Relaxed structures: ZnS

Biaxial strain was applied to ZnS in the (0001) plane. Positive strain is tensile. The atoms and the rest of the lattice relaxed, so that the only stress is the imposed one.

ZnS (P63mc), -1.5% biaxial strain in the (0001) plane, relaxed in r2SCAN (VASP):
{"group": "P6_3mc", "cell": {"a": 3.751, "c": 12.573}, "sites": [["S", "2a", 0, 0, 0.1861], ["S", "2b", "1/3", "2/3", 0.4364], ["Zn", "2a", 0, 0, 0.0013], ["Zn", "2b", "1/3", "2/3", 0.2512]]}

ZnS (P63mc), +1.5% biaxial strain in the (0001) plane, relaxed in r2SCAN (VASP):
{"group": "P6_3mc", "cell": {"a": 3.865, "c": 12.357}, "sites": [["S", "2a", 0, 0, 0.1882], ["S", "2b", "1/3", "2/3", 0.4386], ["Zn", "2a", 0, 0, 0.4991], ["Zn", "2b", "1/3", "2/3", 0.2491]]}

ZnS (P63mc), +3% biaxial strain in the (0001) plane, relaxed in PBE (VASP):
{"group": "P6_3mc", "cell": {"a": 3.964, "c": 12.381}, "sites": [["S", "2a", 0, 0, 0.1891], ["S", "2b", "1/3", "2/3", 0.4395], ["Zn", "2a", 0, 0, 0.4981], ["Zn", "2b", "1/3", "2/3", 0.2483]]}

ZnS (P63mc), +3% biaxial strain in the (0001) plane, other dimensions held, relaxed in PBE (VASP):
{"group": "P6_3mc", "cell": {"a": 3.964, "c": 12.597}, "sites": [["S", "2a", 0, 0, 0.1883], ["S", "2b", "1/3", "2/3", 0.4387], ["Zn", "2a", 0, 0, 0.499], ["Zn", "2b", "1/3", "2/3", 0.2491]]}
